HfTiNb2Si8 (Imm2)

The starting structure is that of TiSi2 (Cmcm), with 1/2 of the Ti replaced by Nb and 1/4 of the Ti replaced by Hf in one ordered arrangement.

The geometry is from PBEsol (GPAW, 550 eV cutoff) under symmetry constraints. Values from the machine-learned potential MACE-MPA-0 follow a separate relaxation.

Computing times, on virtual CPUs of a shared server
Method | k-points | One run
PBEsol (GPAW) | 8×8×8 | 5.5 min on 8 CPUs
r2SCAN (VASP) | 8×8×8 | not given
MACE-MPA-0 | n/a | under 1 s on 1 CPU
One run is the wall time to compute the 12-atom cell from scratch, at fixed geometry with those k-points, plus any analysis of its bands, orbitals and charges, which differs between methods.

The density of states is a broadened average over interpolated bands, and can be 20% or more from the value at the Fermi level itself.

data_HfTiNb2Si8
_symmetry_space_group_name_H-M 'Imm2'
_symmetry_Int_Tables_number 44
_cell_length_a 3.569
_cell_length_b 7.191
_cell_length_c 13.883
_cell_angle_alpha 90
_cell_angle_beta 90
_cell_angle_gamma 90
loop_
_atom_site_label
_atom_site_fract_x
_atom_site_fract_y
_atom_site_fract_z
Si1 0 0.5 0.4416
Si2 0 0.2582 0.5592
Si3 0.5 0 0.2474
Si4 0 0.2462 0.2495
Si5 0 0 0.4434
Si6 0 0 0.752
Ti1 0 0 0.1061
Nb1 0 0.2512 0.8941
Hf1 0 0.5 0.1038

Formation energy (eV/atom): PBEsol gives −0.565, MACE-MPA-0 gives −0.501
Volume per atom (Å³): PBEsol gives 14.85, MACE-MPA-0 gives 15.12
Bulk modulus (GPa): MACE-MPA-0 gives 167
Density of states within 0.4 eV of E_F (states/eV per atom): PBEsol gives 0.41

It has no band gap in PBEsol, and the states at the Fermi level are mainly Nb d, Ti d and Si p.

At 0 K, MACE-MPA-0 finds no imaginary vibration in a supercell of 24 atoms.